Relaxed structures: SrRu2PbO6

In SrRu2PbO6 at 2 GPa, every Ru atom was replaced by Al, Sc or Ti. Each began in the structure of SrRu2PbO6, and the atoms and the lattice relaxed at 2 GPa within its symmetry.

SrRu2PbO6 (P4/mmm), at 2 GPa, relaxed in r2SCAN (VASP):
{"group": "P4/mmm", "cell": {"a": 3.934, "c": 7.822}, "sites": [["O", "1a", 0, 0, 0], ["O", "1b", 0, 0, 0.5], ["O", "4i", 0, 0.5, 0.2513], ["Pb", "1c", 0.5, 0.5, 0], ["Ru", "2g", 0, 0, 0.2514], ["Sr", "1d", 0.5, 0.5, 0.5]]}

SrRu2PbO6 (P4/mmm), at 2 GPa, relaxed in LDA (GPAW):
{"group": "P4/mmm", "cell": {"a": 3.857, "c": 7.682}, "sites": [["O", "1a", 0, 0, 0], ["O", "1b", 0, 0, 0.5], ["O", "4i", 0, 0.5, 0.2512], ["Pb", "1c", 0.5, 0.5, 0], ["Ru", "2g", 0, 0, 0.2516], ["Sr", "1d", 0.5, 0.5, 0.5]]}

SrAl2PbO6 (P4/mmm), at 2 GPa, relaxed in r2SCAN (VASP):
{"group": "P4/mmm", "cell": {"a": 3.774, "c": 7.447}, "sites": [["Al", "2g", 0, 0, 0.2494], ["O", "1a", 0, 0, 0], ["O", "1b", 0, 0, 0.5], ["O", "4i", 0, 0.5, 0.2395], ["Pb", "1c", 0.5, 0.5, 0], ["Sr", "1d", 0.5, 0.5, 0.5]]}

SrAl2PbO6 (P4/mmm), at 2 GPa, relaxed in LDA (GPAW):
{"group": "P4/mmm", "cell": {"a": 3.733, "c": 7.397}, "sites": [["Al", "2g", 0, 0, 0.25], ["O", "1a", 0, 0, 0], ["O", "1b", 0, 0, 0.5], ["O", "4i", 0, 0.5, 0.2398], ["Pb", "1c", 0.5, 0.5, 0], ["Sr", "1d", 0.5, 0.5, 0.5]]}

SrSc2PbO6 (P4/mmm), at 2 GPa, relaxed in r2SCAN (VASP):
{"group": "P4/mmm", "cell": {"a": 4.093, "c": 8.204}, "sites": [["O", "1a", 0, 0, 0], ["O", "1b", 0, 0, 0.5], ["O", "4i", 0, 0.5, 0.2589], ["Pb", "1c", 0.5, 0.5, 0], ["Sc", "2g", 0, 0, 0.2495], ["Sr", "1d", 0.5, 0.5, 0.5]]}

SrSc2PbO6 (P4/mmm), at 2 GPa, relaxed in LDA (GPAW):
{"group": "P4/mmm", "cell": {"a": 4.011, "c": 8.048}, "sites": [["O", "1a", 0, 0, 0], ["O", "1b", 0, 0, 0.5], ["O", "4i", 0, 0.5, 0.2613], ["Pb", "1c", 0.5, 0.5, 0], ["Sc", "2g", 0, 0, 0.2492], ["Sr", "1d", 0.5, 0.5, 0.5]]}

SrTi2PbO6 (P4/mmm), at 2 GPa, relaxed in LDA (GPAW):
{"group": "P4/mmm", "cell": {"a": 3.861, "c": 7.728}, "sites": [["O", "1a", 0, 0, 0], ["O", "1b", 0, 0, 0.5], ["O", "4i", 0, 0.5, 0.2552], ["Pb", "1c", 0.5, 0.5, 0], ["Sr", "1d", 0.5, 0.5, 0.5], ["Ti", "2g", 0, 0, 0.2516]]}
